Computed properties of Sc8Ir2Cu3AuIn2 (Pm)

Sc8Ir2Cu3AuIn2 was derived from Sc4IrCu2In (R-3m) by replacing 25% of the Cu by Au in an ordered pattern.

Structure relaxed by r2SCAN in our DFT code. Also run on that structure: the hybrid HISS+SOC (our DFT code). Relaxed separately: the hybrid HSE06 (our DFT code) and PBEsol (our DFT code).

Computing times, on virtual CPUs of a shared AMD EPYC server
Method | k-points | One run
r2SCAN (our DFT code) | 6×4×4 | 2.1 min on 2 CPUs
r2SCAN (VASP) | 6×4×4 | not given
PBEsol (our DFT code) | 6×4×4 | 2.7 min on 1 CPU
HISS+SOC (our DFT code) | 6×4×4 | 9.3 min on 16 CPUs
HSE06 (our DFT code) | 6×4×4 | 2.2 min on 8 CPUs
One run is the wall time to compute the 16-atom cell from scratch, at fixed geometry with those k-points, plus any analysis of its bands, orbitals and charges, which differs between methods.

HSE06 tends to make a metal's bands too wide and its moments too large, so a GGA is often nearer to measurement. HISS+SOC tends to make a metal's bands too wide and its moments too large, so a GGA is often nearer to measurement. HISS is a doubly range-separated hybrid on PBE, with exact exchange only at middle range. The density of states is a broadened average over interpolated bands, and can be 20% or more from the value at the Fermi level itself.

The crystal is monoclinic (Pm). Its primitive cell in POSCAR format:
Sc8Ir2Cu3AuIn2
1.0
4.7123 0 0
0 8.1627 -0.0011
0 -2.7219 7.7102
Sc Au Cu In Ir
8 1 3 2 2
Direct
0 0.1125 0.3407
0.5 0.6168 0.3482
0.5 0.3909 0.6532
0 0.8765 0.6493
0.5 0.8678 0.1043
0 0.3693 0.1064
0 0.635 0.8981
0.5 0.1309 0.8993
0 0.2374 0.7232
0.5 0.7493 0.7354
0.5 0.2599 0.2742
0 0.7563 0.2753
0.5 0.9988 0.4973
0 0.4981 0.4951
0 0.9973 0.9966
0.5 0.5032 0.0034

Formation energy (eV/atom): r2SCAN gives −0.655, HSE06 gives −0.672, PBEsol gives −0.595
Volume per atom (Å³): r2SCAN gives 18.54, HSE06 gives 18.72, PBEsol gives 18.06
Density of states within 0.4 eV of E_F (states/eV per atom): r2SCAN gives 0.58, HSE06 gives 0.47, PBEsol gives 0.65, HISS+SOC gives 0.43

It has no band gap in r2SCAN. It has none in HISS+SOC or HSE06 either.

At 0 K, PBEsol finds no imaginary vibration at the zone centre.